Cubic MgIrAgIn from first principles

MgIrAgIn was derived from MgIrAgIn (F-43m) by rearranging the Ag and Ir atoms into a pattern of space group P-43m.

We optimised the atoms and lattice with plane-wave r2SCAN in VASP, keeping the symmetry. For comparison we relaxed it with PBEsol (VASP) and the machine-learned potential MACE-MPA-0.

Computing times, on virtual CPUs of a shared Intel Xeon server
Method | k-points | One run
r2SCAN (VASP) | 5×5×5 | not given
r2SCAN (GPAW) | 5×5×5 | 17 min on 8 CPUs
PBEsol (VASP) | 5×5×5 | not given
MS-PBEl (VASP) | 5×5×5 | not given
MS2 (VASP) | 5×5×5 | not given
MACE-MPA-0 | n/a | under 1 s on 1 CPU
One run is the wall time to compute the 16-atom cell from scratch, at fixed geometry with those k-points, plus any analysis of its bands, orbitals and charges, which differs between methods.

The density of states is a broadened average over interpolated bands, and can be 20% or more from the value at the Fermi level itself.

The crystal is cubic, P-43m (No. 215), with a = 6.490 Å. Its sites are Mg 4e (0.260, 0.260, 0.260); Ag 3d (0, 0, 1/2), 1a (0, 0, 0); Ir 1b (1/2, 1/2, 1/2), 3c (0, 1/2, 1/2); In 4e (0.256, 0.256, 0.744).

Method | Formation energy (eV/atom) | Volume per atom (Å³) | Bulk modulus (GPa) | Density of states within 0.4 eV of E_F (states/eV per atom)
r2SCAN | −0.250 | 17.09 | n/a | 0.33
PBEsol | −0.203 | 16.81 | n/a | 0.36
MACE-MPA-0 | −0.205 | 17.44 | 105 | n/a

It has no band gap in r2SCAN.

At 0 K, MACE-MPA-0 finds no imaginary vibration at the zone centre.